Relaxed structures: NbW2MoS8

In NbW2MoS8, one W atom in 6 (site 1 of 2) was replaced by Cr, Ta or Bi. All runs used one cell of 36 atoms, in which the atoms and the lattice relaxed.

NbW2MoS8 (P1), relaxed in r2SCAN+D3(BJ):
36
Lattice="-7.1003 3.2182 -0.2593 7.0991 6.4337 0.2604 1.5894 -3.2185 -9.4582" pbc="T T T"
W 1.592 -0.001 -9.428
W 1.591 3.216 -9.428
W 1.591 6.433 -9.428
S 0.7 -1.61 -7.872
S 0.7 1.607 -7.872
S 0.699 4.825 -7.872
S -2.367 0 -7.255
W -4.154 1.608 -7.293
S -2.367 3.217 -7.255
W 2.946 1.608 -7.034
S 4.733 3.216 -6.995
W 2.946 4.825 -7.033
S 2.061 -0.001 -5.477
S 2.06 3.216 -5.477
S 2.06 6.433 -5.477
Mo -2.786 3.217 -4.888
S -0.994 1.609 -4.834
S -0.995 4.826 -4.834
Mo 4.314 3.216 -4.628
S 6.105 4.825 -4.574
Mo 4.314 6.434 -4.628
S -3.657 1.608 -3.322
S 3.443 1.607 -3.062
S 3.443 4.825 -3.062
Nb -1.37 1.609 -2.401
Nb -1.37 4.826 -2.4
S 0.462 0 -2.334
S 0.462 3.217 -2.334
S 0.462 6.435 -2.333
Nb 5.73 4.825 -2.141
S -2.26 3.217 -0.794
S -2.26 6.434 -0.793
S 4.84 6.433 -0.534
S -5.306 4.827 -0.193
S 1.794 4.826 0.067
S 1.793 8.044 0.067

NbW2MoS8 (P1), relaxed in rVV10:
36
Lattice="-7.162 3.2639 -0.2818 7.1602 6.524 0.2833 1.5774 -3.2643 -9.574" pbc="T T T"
W 1.579 -0.002 -9.545
W 1.578 3.261 -9.545
W 1.577 6.524 -9.544
S 0.672 -1.633 -7.965
S 0.672 1.629 -7.965
S 0.671 4.892 -7.964
S -2.395 0 -7.357
W -4.209 1.631 -7.397
S -2.395 3.263 -7.357
W 2.953 1.63 -7.115
S 4.766 3.261 -7.075
W 2.952 4.892 -7.114
S 2.053 -0.002 -5.535
S 2.053 3.261 -5.534
S 2.052 6.523 -5.534
Mo -2.821 3.262 -4.955
S -1.003 1.631 -4.901
S -1.003 4.894 -4.901
Mo 4.34 3.261 -4.673
Mo 4.34 6.524 -4.672
S 6.158 4.893 -4.618
S -3.707 1.631 -3.367
S 3.454 1.63 -3.085
S 3.454 4.892 -3.084
S 0.468 0 -2.369
Nb -1.389 1.631 -2.437
S 0.467 3.263 -2.369
Nb -1.39 4.894 -2.436
S 0.467 6.526 -2.368
Nb 5.771 4.893 -2.154
S -2.294 3.262 -0.807
S -2.295 6.525 -0.807
S 4.867 6.524 -0.525
S -5.341 4.896 -0.216
S 1.821 4.894 0.066
S 1.82 8.157 0.067

NbW2MoS8 (P1), relaxed in r2SCAN+rVV10:
36
Lattice="-7.1326 3.2216 -0.2448 7.1313 6.4407 0.2459 1.6169 -3.222 -9.4854" pbc="T T T"
S -3.719 1.61 -9.663
W 1.619 -0.001 -9.455
W 1.619 3.22 -9.454
W 1.619 6.44 -9.454
S 3.413 1.609 -9.418
S 3.413 4.83 -9.418
S 0.726 -1.612 -7.897
S 0.726 1.609 -7.897
S 0.725 4.83 -7.896
S -2.368 0 -7.265
W -4.157 1.61 -7.303
S -2.369 3.221 -7.265
W 2.975 1.609 -7.058
W 2.974 4.83 -7.058
S 4.764 3.22 -7.02
S 2.088 -0.001 -5.5
S 2.088 3.219 -5.5
S 2.087 6.44 -5.5
Mo -2.789 3.221 -4.895
S -0.994 1.61 -4.841
S -0.995 4.831 -4.84
Mo 4.344 3.22 -4.65
S 6.138 4.83 -4.595
Mo 4.343 6.44 -4.65
S -3.661 1.61 -3.327
S 3.471 1.609 -3.082
S 3.471 4.83 -3.081
Nb -1.371 1.61 -2.404
Nb -1.372 4.831 -2.403
S 0.463 0 -2.336
S 0.463 3.221 -2.335
S 0.463 6.442 -2.335
Nb 5.761 4.83 -2.158
S -2.262 3.221 -0.794
S -2.263 6.441 -0.793
S 4.869 6.44 -0.548

Cr substituting for W (site 1 of 2) in NbW2MoS8 (P1), 1 in 6, relaxed in r2SCAN+D3(BJ):
36
Lattice="-7.0785 3.2117 -0.2557 7.0762 6.4185 0.2575 1.5883 -3.2122 -9.4352" pbc="T T T"
Cr 1.588 -0.002 -9.404
W 1.593 3.213 -9.4
S 3.39 4.815 -9.367
W 1.591 6.414 -9.399
S 0.718 -1.557 -7.905
S 0.718 1.552 -7.905
S 0.692 4.813 -7.84
W -4.143 1.61 -7.281
S -2.354 0.005 -7.243
S -2.353 3.209 -7.245
W 2.936 1.598 -7.024
S 4.724 3.204 -6.985
W 2.939 4.813 -7.016
S 2.047 -0.002 -5.469
S 2.048 3.203 -5.465
S 2.047 6.423 -5.466
Mo -2.776 3.21 -4.876
S -0.98 1.61 -4.82
S -0.981 4.811 -4.817
Mo 4.303 3.204 -4.617
S 6.094 4.814 -4.571
Mo 4.302 6.422 -4.618
S -3.647 1.609 -3.306
S 3.426 4.813 -3.055
S 3.43 1.598 -3.049
Nb -1.361 1.607 -2.386
Nb -1.361 4.814 -2.385
S 0.469 0.003 -2.325
S 0.455 3.21 -2.254
S 0.469 6.418 -2.324
Nb 5.709 4.813 -2.145
S -2.193 3.21 -0.758
S -2.255 6.418 -0.783
S 4.82 6.418 -0.528
S 1.735 1.656 0.056
S 1.734 4.764 0.057

Cr substituting for W (site 1 of 2) in NbW2MoS8 (P1), 1 in 6, relaxed in rVV10:
36
Lattice="-7.1434 3.2577 -0.278 7.141 6.5101 0.2798 1.5774 -3.2581 -9.5505" pbc="T T T"
Cr 1.577 -0.003 -9.52
W 1.581 3.259 -9.517
W 1.578 6.506 -9.516
S 0.692 -1.58 -7.997
S 0.693 1.576 -7.997
S 0.666 4.881 -7.933
W -4.199 1.632 -7.385
S -2.383 0.005 -7.345
S -2.383 3.255 -7.346
W 2.944 1.622 -7.106
S 4.76 3.25 -7.064
W 2.947 4.882 -7.096
S 2.043 -0.002 -5.526
S 2.042 3.248 -5.522
S 2.041 6.515 -5.523
S -0.99 1.633 -4.887
Mo -2.811 3.256 -4.942
S -0.99 4.88 -4.884
Mo 4.331 3.25 -4.662
Mo 4.33 6.514 -4.663
S 6.149 4.882 -4.616
S -3.699 1.632 -3.351
S 3.444 1.621 -3.071
S 3.44 4.882 -3.078
S 0.473 0.003 -2.361
Nb -1.381 1.631 -2.421
Nb -1.382 4.881 -2.42
S 0.474 6.51 -2.36
S 0.46 3.256 -2.29
Nb 5.754 4.881 -2.157
S -2.228 3.256 -0.772
S -2.289 6.51 -0.797
S 4.85 6.51 -0.52
S 1.762 1.678 0.055
S 1.761 4.833 0.056
S 1.829 8.142 0.067

Cr substituting for W (site 1 of 2) in NbW2MoS8 (P1), 1 in 6, relaxed in r2SCAN+rVV10:
36
Lattice="-7.1139 3.2156 -0.2402 7.1116 6.4264 0.2418 1.6179 -3.2159 -9.4619" pbc="T T T"
Cr 1.618 -0.002 -9.43
W 1.623 3.217 -9.426
S 3.423 4.821 -9.393
W 1.62 6.422 -9.425
S 0.746 -1.559 -7.93
S 0.747 1.555 -7.929
S 0.72 4.819 -7.865
S -2.356 0.005 -7.252
W -4.147 1.611 -7.29
S -2.355 3.213 -7.254
W 2.967 1.6 -7.049
S 4.758 3.208 -7.009
W 2.97 4.819 -7.04
S 2.077 -0.002 -5.492
S 2.077 3.207 -5.488
S 2.076 6.431 -5.489
Mo -2.779 3.214 -4.882
S -0.98 1.612 -4.826
S -0.981 4.816 -4.824
Mo 4.335 3.208 -4.639
S 6.129 4.82 -4.593
Mo 4.334 6.43 -4.64
S -3.652 1.611 -3.31
S 3.461 1.6 -3.069
S 3.457 4.819 -3.075
Nb -1.363 1.609 -2.388
Nb -1.363 4.819 -2.388
S 0.47 0.003 -2.327
S 0.456 3.214 -2.257
S 0.47 6.426 -2.326
Nb 5.743 4.819 -2.162
S -2.196 3.214 -0.759
S -2.258 6.426 -0.783
S 4.852 6.426 -0.543
S 1.737 1.658 0.056
S 1.737 4.77 0.057

Ta substituting for W (site 1 of 2) in NbW2MoS8 (P1), 1 in 6, relaxed in r2SCAN+D3(BJ):
36
Lattice="-7.1027 3.2294 -0.2706 7.1026 6.4584 0.2697 1.5764 -3.2284 -9.4829" pbc="T T T"
S -3.717 1.576 -9.67
Ta 1.586 0 -9.447
S 3.385 1.656 -9.4
W 1.584 3.262 -9.445
S 3.388 4.844 -9.406
W 1.585 6.427 -9.445
S 0.695 -1.653 -7.877
S 0.694 1.655 -7.878
S 0.687 4.845 -7.879
S -2.372 -0.008 -7.266
W -4.157 1.601 -7.306
S -2.382 3.231 -7.28
W 2.945 1.63 -7.037
S 4.731 3.238 -6.997
W 2.94 4.845 -7.046
S 2.054 0.001 -5.496
S 2.061 3.239 -5.481
S 2.06 6.45 -5.481
S -1.006 1.611 -4.869
Mo -2.8 3.23 -4.917
S -1.006 4.849 -4.869
Mo 4.312 3.241 -4.631
S 6.107 4.844 -4.573
Mo 4.312 6.448 -4.63
S -3.678 1.611 -3.35
S 3.425 1.62 -3.08
S 3.441 4.844 -3.06
Nb -1.396 1.612 -2.452
Nb -1.396 4.846 -2.453
S 0.44 3.229 -2.375
S 0.454 0.004 -2.335
S 0.453 6.455 -2.335
Nb 5.735 4.844 -2.128
S -2.279 3.229 -0.835
S -2.255 6.453 -0.803
S 4.85 6.464 -0.532

Ta substituting for W (site 1 of 2) in NbW2MoS8 (P1), 1 in 6, relaxed in rVV10:
36
Lattice="-7.1677 3.274 -0.2924 7.1677 6.5478 0.2924 1.5656 -3.274 -9.596" pbc="T T T"
S -3.766 1.599 -9.806
Ta 1.574 0 -9.562
W 1.572 3.304 -9.56
W 1.573 6.518 -9.559
S 3.401 1.675 -9.514
S 0.669 -1.675 -7.967
S 0.668 1.674 -7.968
S 0.662 4.911 -7.969
S -2.4 -0.009 -7.367
W -4.213 1.622 -7.407
S -2.411 3.274 -7.38
W 2.954 1.652 -7.115
S 4.767 3.282 -7.075
W 2.949 4.911 -7.125
S 2.048 0 -5.552
S 2.055 3.283 -5.536
S 2.055 6.539 -5.536
Mo -2.838 3.274 -4.983
S -1.016 1.634 -4.933
S -1.016 4.914 -4.933
Mo 4.341 3.284 -4.674
Mo 4.34 6.537 -4.673
S 6.162 4.911 -4.616
S -3.729 1.633 -3.393
S 3.44 1.642 -3.101
S 3.455 4.91 -3.08
Nb -1.415 1.632 -2.484
Nb -1.415 4.915 -2.484
S 0.46 0.003 -2.371
S 0.445 3.274 -2.41
S 0.459 6.545 -2.37
Nb 5.779 4.911 -2.141
S -2.313 3.273 -0.848
S -2.29 6.543 -0.814
S 4.88 6.553 -0.521
S 1.838 8.185 0.075

Ta substituting for W (site 1 of 2) in NbW2MoS8 (P1), 1 in 6, relaxed in r2SCAN+rVV10:
36
Lattice="-7.1385 3.2328 -0.2547 7.1386 6.4657 0.2544 1.6062 -3.2325 -9.5101" pbc="T T T"
S -3.721 1.577 -9.681
Ta 1.616 0 -9.473
W 1.615 3.265 -9.471
W 1.616 6.434 -9.471
S 3.418 1.657 -9.426
S 3.42 4.849 -9.433
S 0.724 -1.656 -7.902
S 0.723 1.656 -7.903
S 0.716 4.849 -7.903
S -2.374 -0.009 -7.275
W -4.161 1.602 -7.315
S -2.384 3.233 -7.289
W 2.977 1.631 -7.061
W 2.972 4.849 -7.07
S 4.765 3.241 -7.021
S 2.083 0.001 -5.52
S 2.091 3.242 -5.504
S 2.091 6.457 -5.504
S -1.007 1.613 -4.875
Mo -2.804 3.233 -4.923
S -1.007 4.853 -4.875
Mo 4.345 3.244 -4.653
Mo 4.344 6.454 -4.652
S 6.142 4.849 -4.594
S -3.683 1.612 -3.354
S 3.456 1.622 -3.1
S 3.472 4.849 -3.079
Nb -1.398 1.613 -2.454
Nb -1.398 4.853 -2.454
S 0.44 3.233 -2.377
S 0.455 0.004 -2.337
S 0.454 6.462 -2.337
Nb 5.769 4.849 -2.146
S -2.281 3.232 -0.836
S -2.258 6.461 -0.801
S 4.883 6.471 -0.546

Bi substituting for W (site 1 of 2) in NbW2MoS8 (P1), 1 in 6, relaxed in r2SCAN+D3(BJ):
36
Lattice="-7.1462 3.2812 -0.2748 7.1432 6.5562 0.2757 1.5868 -3.2805 -9.6309" pbc="T T T"
S -3.68 1.438 -9.716
W 1.632 3.407 -9.529
S 3.468 4.915 -9.505
W 1.638 6.429 -9.527
S 3.467 1.848 -9.441
S 0.746 -1.869 -7.894
S 0.737 1.865 -7.904
S 0.697 4.919 -7.948
W -4.138 1.534 -7.354
S -2.437 3.285 -7.398
S -2.343 -0.055 -7.314
W 2.999 1.744 -7.081
W 2.981 4.918 -7.128
S 4.791 3.329 -7.036
S 2.072 -0.003 -5.644
S 2.108 3.338 -5.53
S 2.112 6.497 -5.524
S -1.041 1.63 -5.001
Mo -2.848 3.28 -5.041
S -1.045 4.933 -5.001
Mo 4.353 3.317 -4.674
Mo 4.358 6.516 -4.674
S 6.182 4.914 -4.576
S -3.749 1.621 -3.484
S 3.392 1.655 -3.209
S 3.484 4.916 -3.065
S 0.329 3.282 -2.692
Nb -1.483 1.617 -2.626
Nb -1.489 4.94 -2.624
S 0.444 0.026 -2.313
S 0.439 6.53 -2.312
Nb 5.763 4.916 -2.163
S -2.509 3.276 -1.117
S -2.225 6.531 -0.813
S 4.929 6.585 -0.535
Bi -0.064 3.277 -0.034

Bi substituting for W (site 1 of 2) in NbW2MoS8 (P1), 1 in 6, relaxed in rVV10:
36
Lattice="-7.1891 3.3338 -0.3114 7.1857 6.6604 0.3124 1.5513 -3.3329 -9.7378" pbc="T T T"
S -3.727 1.451 -9.858
W 1.595 3.453 -9.639
S 3.451 4.993 -9.612
W 1.601 6.54 -9.636
S 3.463 1.888 -9.547
S 0.693 -1.912 -7.968
S 0.683 1.908 -7.98
S 0.653 4.997 -8.038
W -4.196 1.562 -7.463
S -2.469 3.338 -7.505
S -2.373 -0.055 -7.422
W 2.982 1.769 -7.153
W 2.967 4.996 -7.198
S 4.801 3.381 -7.106
S 2.043 -0.003 -5.692
S 2.081 3.391 -5.58
S 2.084 6.601 -5.573
S -1.057 1.654 -5.068
Mo -2.886 3.333 -5.112
S -1.06 5.013 -5.069
Mo 4.357 3.371 -4.71
Mo 4.362 6.618 -4.709
S 6.209 4.992 -4.605
S -3.798 1.645 -3.534
S 3.386 1.682 -3.223
S 3.479 4.994 -3.078
Nb -1.5 1.644 -2.658
S 0.329 3.335 -2.732
Nb -1.507 5.018 -2.657
S 0.447 0.027 -2.352
S 0.441 6.634 -2.351
Nb 5.791 4.993 -2.155
S -2.546 3.328 -1.14
S -2.26 6.635 -0.831
S 4.938 6.69 -0.517
Bi -0.065 3.328 -0.018

Bi substituting for W (site 1 of 2) in NbW2MoS8 (P1), 1 in 6, relaxed in r2SCAN+rVV10:
36
Lattice="-7.1831 3.2835 -0.2597 7.1802 6.5609 0.2609 1.6163 -3.283 -9.6586" pbc="T T T"
S -3.685 1.44 -9.726
W 1.662 3.41 -9.555
W 1.667 6.432 -9.553
S 3.5 1.848 -9.466
S 3.501 4.918 -9.533
S 0.725 4.922 -7.973
S 0.776 -1.869 -7.919
S 0.767 1.865 -7.927
W -4.144 1.533 -7.363
S -2.441 3.286 -7.408
S -2.346 -0.056 -7.324
W 3.012 4.921 -7.153
W 3.031 1.747 -7.105
S 4.826 3.333 -7.06
S 2.102 -0.003 -5.668
S 2.138 3.341 -5.552
S 2.141 6.5 -5.546
S -1.043 1.63 -5.008
Mo -2.852 3.282 -5.048
S -1.046 4.936 -5.009
Mo 4.386 3.32 -4.696
Mo 4.39 6.52 -4.696
S 6.218 4.917 -4.597
S -3.755 1.622 -3.489
S 3.424 1.656 -3.229
S 3.516 4.92 -3.084
S 0.33 3.284 -2.697
Nb -1.486 1.618 -2.63
Nb -1.492 4.943 -2.628
S 0.445 0.027 -2.314
S 0.44 6.534 -2.313
Nb 5.799 4.919 -2.18
S -2.514 3.278 -1.118
S -2.227 6.536 -0.812
S 4.964 6.59 -0.549
Bi -0.066 3.281 -0.039
